Relaxed structures: PbClI

Films of PbClI with (100) faces were cut to different thicknesses. Each has the bulk's composition, and bare surfaces. Indices refer to the conventional cell of the ordered crystal (P4/nmm). The in-plane lattice was held at the bulk's, and all atoms relaxed.

PbClI (P4/nmm), relaxed in r2SCAN:
{"group": "P4/nmm", "origin": 2, "cell": {"a": 4.702, "c": 8.457}, "sites": [["Cl", "2a", 0.25, 0.75, 0], ["I", "2c", 0.25, 0.25, 0.6411], ["Pb", "2c", 0.25, 0.25, 0.2167]]}

PbClI (P4/nmm), relaxed in PBEsol:
{"group": "P4/nmm", "origin": 2, "cell": {"a": 4.626, "c": 8.28}, "sites": [["Cl", "2a", 0.25, 0.75, 0], ["I", "2c", 0.25, 0.25, 0.6395], ["Pb", "2c", 0.25, 0.25, 0.2203]]}

PbClI (P4/nmm), relaxed in r2SCAN+rVV10:
{"group": "P4/nmm", "origin": 2, "cell": {"a": 4.664, "c": 8.373}, "sites": [["Cl", "2a", 0.25, 0.75, 0], ["I", "2c", 0.25, 0.25, 0.6407], ["Pb", "2c", 0.25, 0.25, 0.2185]]}

PbClI (P4/nmm), relaxed in HSE06:
{"group": "P4/nmm", "origin": 2, "cell": {"a": 4.7, "c": 8.442}, "sites": [["Cl", "2a", 0.25, 0.75, 0], ["I", "2c", 0.25, 0.25, 0.6401], ["Pb", "2c", 0.25, 0.25, 0.2172]]}

The (100) surface of PbClI (P4/nmm), 7.1 Å film, relaxed in r2SCAN:
9
Lattice="4.7014 0 0 0 8.4574 0 0 0 17.7283" pbc="T T F"
Cl 1.175 0.554 5.734
I 3.526 5.323 6.641
Pb 3.526 1.77 6.683
I 1.175 2.885 8.864
Pb 1.175 6.018 8.864
Cl 3.526 8.436 8.864
Pb 3.526 1.77 11.046
I 3.526 5.323 11.087
Cl 1.175 0.554 11.994

The (100) surface of PbClI (P4/nmm), 7.1 Å film, relaxed in PBEsol:
9
Lattice="4.6261 0 0 0 8.2808 0 0 0 17.7283" pbc="T T F"
Cl 1.157 0.617 5.645
Pb 3.47 1.76 6.698
I 3.47 5.163 6.671
I 1.157 2.784 8.864
Pb 1.157 5.901 8.864
Cl 3.47 8.188 8.864
Pb 3.47 1.76 11.031
I 3.47 5.163 11.057
Cl 1.157 0.617 12.084

The (100) surface of PbClI (P4/nmm), 7.1 Å film, relaxed in r2SCAN+rVV10:
9
Lattice="4.6636 0 0 0 8.3727 0 0 0 17.7283" pbc="T T F"
Cl 1.166 0.445 5.85
I 3.498 5.304 6.65
Pb 3.498 1.763 6.699
I 1.166 2.886 8.864
Pb 1.166 6.038 8.864
Cl 3.498 8.36 8.864
Pb 3.498 1.763 11.029
I 3.498 5.304 11.078
Cl 1.166 0.445 11.878

The (100) surface of PbClI (P4/nmm), 7.1 Å film, relaxed in HSE06:
9
Lattice="4.6991 0 0 0 8.4423 0 0 0 17.7283" pbc="T T F"
Cl 1.175 0.756 5.509
I 3.524 5.225 6.643
Pb 3.524 1.769 6.653
I 1.175 2.806 8.864
Pb 1.175 5.905 8.864
Cl 3.524 8.366 8.864
Pb 3.524 1.769 11.075
I 3.524 5.225 11.085
Cl 1.175 0.756 12.219

The (100) surface of PbClI (P4/nmm), 9.5 Å film, relaxed in r2SCAN:
12
Lattice="4.7014 0 0 0 8.4574 0 0 0 20.0925" pbc="T T F"
Cl 1.175 0.335 5.901
I 3.526 5.423 5.877
Pb 3.526 1.965 6.967
Pb 1.175 6.67 7.651
Cl 3.526 8.314 8.667
I 1.175 3.143 8.777
I 3.526 5.315 11.316
Cl 1.175 0.144 11.426
Pb 3.526 1.788 12.442
Pb 1.175 6.492 13.125
I 1.175 3.034 14.216
Cl 3.526 8.122 14.192

The (100) surface of PbClI (P4/nmm), 9.5 Å film, relaxed in PBEsol:
12
Lattice="4.6261 0 0 0 8.2808 0 0 0 20.0925" pbc="T T F"
Cl 1.157 0.325 6.006
I 3.47 5.277 6.01
Pb 3.47 1.939 7.02
Pb 1.157 6.498 7.809
Cl 3.47 8.133 8.754
I 1.157 3.095 8.861
I 3.47 5.186 11.231
Cl 1.157 0.148 11.338
Pb 3.47 1.782 12.284
Pb 1.157 6.342 13.073
I 1.157 3.004 14.082
Cl 3.47 7.956 14.087

The (100) surface of PbClI (P4/nmm), 9.5 Å film, relaxed in r2SCAN+rVV10:
12
Lattice="4.6636 0 0 0 8.3727 0 0 0 20.0925" pbc="T T F"
Cl 1.166 0.293 6.105
I 3.498 5.4 6.174
Pb 3.498 1.964 7.034
Pb 1.166 6.611 7.994
Cl 3.498 8.318 8.82
I 1.166 3.082 8.915
I 3.498 5.291 11.178
Cl 1.166 0.055 11.273
Pb 3.498 1.762 12.099
Pb 1.166 6.409 13.059
I 1.166 2.973 13.919
Cl 3.498 8.08 13.988

The (100) surface of PbClI (P4/nmm), 11.8 Å film, relaxed in r2SCAN:
15
Lattice="4.7014 0 0 0 8.4574 0 0 0 22.4566" pbc="T T F"
Cl 1.175 0.769 5.701
I 3.526 5.426 6.619
Pb 3.526 1.92 6.74
Cl 3.526 8.422 8.69
Pb 1.175 6.159 8.75
I 1.175 2.969 9.013
Pb 3.526 1.444 11.228
I 3.526 5.389 11.228
Cl 1.175 8.3 11.228
I 1.175 2.969 13.444
Pb 1.175 6.159 13.706
Cl 3.526 8.422 13.766
Pb 3.526 1.92 15.716
I 3.526 5.426 15.838
Cl 1.175 0.769 16.755

The (100) surface of PbClI (P4/nmm), 11.8 Å film, relaxed in PBEsol:
15
Lattice="4.6261 0 0 0 8.2808 0 0 0 22.4566" pbc="T T F"
Cl 1.157 1.278 5.401
I 3.47 5.198 6.7
Pb 3.47 1.975 6.771
Cl 3.47 8.098 8.708
Pb 1.157 5.991 8.88
I 1.157 2.777 9.106
Pb 3.47 1.366 11.228
I 3.47 5.106 11.228
Cl 1.157 7.968 11.228
I 1.157 2.777 13.35
Pb 1.157 5.991 13.576
Cl 3.47 8.098 13.749
Pb 3.47 1.975 15.686
I 3.47 5.198 15.756
Cl 1.157 1.278 17.055

The (100) surface of PbClI (P4/nmm), 11.8 Å film, relaxed in r2SCAN+rVV10:
15
Lattice="4.6636 0 0 0 8.3727 0 0 0 22.4566" pbc="T T F"
Cl 1.166 0.579 5.878
I 3.498 5.389 6.64
Pb 3.498 1.875 6.783
Cl 3.498 8.345 8.747
Pb 1.166 6.183 8.756
I 1.166 2.961 9.015
Pb 3.498 1.535 11.228
I 3.498 5.343 11.228
Cl 1.166 8.255 11.228
I 1.166 2.961 13.442
Pb 1.166 6.183 13.701
Cl 3.498 8.345 13.71
Pb 3.498 1.875 15.673
I 3.498 5.389 15.816
Cl 1.166 0.579 16.579

The (100) surface of PbClI (P4/nmm), 11.8 Å film, relaxed in HSE06:
15
Lattice="4.6991 0 0 0 8.4423 0 0 0 22.4566" pbc="T T F"
Cl 1.175 1.066 5.477
I 3.524 5.358 6.64
Pb 3.524 1.966 6.714
Cl 3.524 8.365 8.656
Pb 1.175 6.072 8.788
I 1.175 2.91 9.041
Pb 3.524 1.353 11.228
I 3.524 5.312 11.228
Cl 1.175 8.207 11.228
I 1.175 2.91 13.416
Pb 1.175 6.072 13.668
Cl 3.524 8.365 13.8
Pb 3.524 1.966 15.743
I 3.524 5.358 15.817
Cl 1.175 1.066 16.98

The (100) surface of PbClI (P4/nmm), 14.2 Å film, relaxed in r2SCAN:
18
Lattice="4.7014 0 0 0 8.4574 0 0 0 24.8208" pbc="T T F"
Cl 1.175 0.515 5.782
I 3.526 5.641 5.822
Pb 3.526 2.183 6.775
Pb 1.175 6.896 7.609
Cl 3.526 0.109 8.515
I 1.175 3.309 8.627
Cl 1.175 0.099 11.076
I 3.526 5.443 11.138
Pb 3.526 1.851 11.824
Pb 1.175 6.607 12.996
I 1.175 3.015 13.683
Cl 3.526 8.358 13.744
I 3.526 5.148 16.194
Cl 1.175 8.349 16.305
Pb 3.526 1.561 17.212
Pb 1.175 6.274 18.046
I 1.175 2.817 18.999
Cl 3.526 7.942 19.039

The (100) surface of PbClI (P4/nmm), 14.2 Å film, relaxed in PBEsol:
18
Lattice="4.6261 0 0 0 8.2808 0 0 0 24.8208" pbc="T T F"
Cl 1.157 0.501 6.083
I 3.47 5.529 6.179
Pb 3.47 2.161 6.966
Pb 1.157 6.728 8.012
Cl 3.47 0.147 8.765
I 1.157 3.261 8.87
Cl 1.157 0.061 11.121
I 3.47 5.331 11.186
Pb 3.47 1.842 11.704
Pb 1.157 6.439 13.117
I 1.157 2.949 13.635
Cl 3.47 8.22 13.7
I 3.47 5.02 15.951
Cl 1.157 8.134 16.056
Pb 3.47 1.553 16.808
Pb 1.157 6.12 17.855
I 1.157 2.752 18.642
Cl 3.47 7.779 18.738

The (100) surface of PbClI (P4/nmm), 14.2 Å film, relaxed in r2SCAN+rVV10:
18
Lattice="4.6636 0 0 0 8.3727 0 0 0 24.8208" pbc="T T F"
Cl 1.166 0.421 6.08
I 3.498 5.547 6.193
Pb 3.498 2.101 6.939
Pb 1.166 6.744 8.039
Cl 3.498 0.11 8.754
I 1.166 3.211 8.856
Cl 1.166 0.061 11.128
I 3.498 5.401 11.173
Pb 3.498 1.847 11.701
Pb 1.166 6.526 13.12
I 1.166 2.972 13.648
Cl 3.498 8.312 13.692
I 3.498 5.162 15.965
Cl 1.166 8.263 16.066
Pb 3.498 1.628 16.782
Pb 1.166 6.272 17.882
I 1.166 2.826 18.627
Cl 3.498 7.952 18.74
